RuCo2Cu (P4/mmm)

RuCo2Cu was modelled from RuPt2Cu (P4/mmm; itself made from Pt2CuAl by substitution) by replacing Pt by Co.

How was it computed?
We optimised the atoms and lattice with plane-wave PBEsol in VASP, keeping the symmetry. For comparison we relaxed it with the machine-learned potential MACE-MPA-0.

Computing times, on virtual CPUs of a shared server
Method | k-points | One run
PBEsol (VASP) | 9×9×10 | not given
r2SCAN (GPAW) | 9×9×10 | 10 min on 2 CPUs
MACE-MPA-0 | n/a | under 1 s on 1 CPU
One run is the wall time to compute the 4-atom cell from scratch, at fixed geometry with those k-points, plus any analysis of its bands, orbitals and charges, which differs between methods.

The plasma energy is the unscreened one, from the bands' slopes on the Fermi surface, which was sampled on a fine grid of its own, and not on the k-mesh. It is not the plasmon's energy, which is shifted by transitions between bands. Among metals that have been measured, Drude fits to optical data mostly come within 10% of such values for simple and noble metals. They are up to about 40% lower for transition metals and their compounds, and lower still for strongly correlated ones. The mean over directions is a root mean square. Bulk RuCo2Cu was computed with parallel spins. At its relaxed geometry under PBEsol, one antiparallel start ends about 55 meV per magnetic atom higher, and no other order was tried.

What does the calculation predict?
Property | PBEsol | MACE-MPA-0
Formation energy (eV/atom) | 0.271 | 0.260
Spin moment per atom (μB) | 1.13 | n/a
Volume per atom (Å³) | 11.57 | 11.99
Drude plasma energy (mean over directions), in eV | 5.39 | n/a

It has no band gap in PBEsol, and the states at the Fermi level are mainly Co d and Ru d.

What is known of its stability?
At 0 K, PBEsol finds no imaginary vibration at the zone centre, though MACE-MPA-0 finds it unstable, with imaginary vibration in a supercell of 32 atoms (down to 34i cm⁻¹). In PBEsol it is unstable against its elements.

Where are the atoms?
The crystal is tetragonal (P4/mmm). Its primitive cell in extended XYZ format, in Å:
4
Lattice="3.6317 0 0 0 3.6317 0 0 0 3.5098" pbc="T T T"
Cu 1.816 1.816 0
Ru 0 0 0
Co 0 1.816 1.755
Co 1.816 0 1.755